Computed properties of TiNbFe4 (F-43m)

This crystal was built from ZrNbFe4 (F-43m) by replacing Zr by Ti.

We optimised the atoms and lattice with plane-wave PBE in VASP, keeping the symmetry. For comparison we relaxed it with the machine-learned potential SevenNet-0.

Computing times, on virtual CPUs of a shared server
Method | k-points | One run
PBE (VASP) | 10×10×10 | 3.5 min on 2 CPUs
SevenNet-0 | n/a | under 1 s on 1 CPU
One run is the wall time to compute the 6-atom cell from scratch, at fixed geometry with those k-points, plus any analysis of its bands, orbitals and charges, which differs between methods.

The density of states is a broadened average over interpolated bands, and can be 20% or more from the value at the Fermi level itself. Bulk TiNbFe4 was computed with parallel spins. At its relaxed geometry under PBE, one antiparallel start ends about 55 meV per magnetic atom higher, and no other order was tried.

Property | PBE | SevenNet-0
Formation energy (eV/atom) | −0.223 | −0.279
Spin moment per atom (μB) | 0.87 | n/a
Volume per atom (Å³) | 12.92 | 12.98
Bulk modulus (GPa) | n/a | 137
Density of states at E_F (states/eV per atom) | 1.31 | n/a

It has no band gap in PBE, and the states at the Fermi level are mainly Fe d.

At 0 K, SevenNet-0 finds no imaginary vibration in a supercell of 48 atoms.

The crystal is cubic, F-43m (No. 216), with a = 6.769 Å. Its sites are Fe 16e (0.125, 0.125, 0.875); Ti 4c (1/4, 1/4, 1/4); Nb 4b (0, 0, 1/2).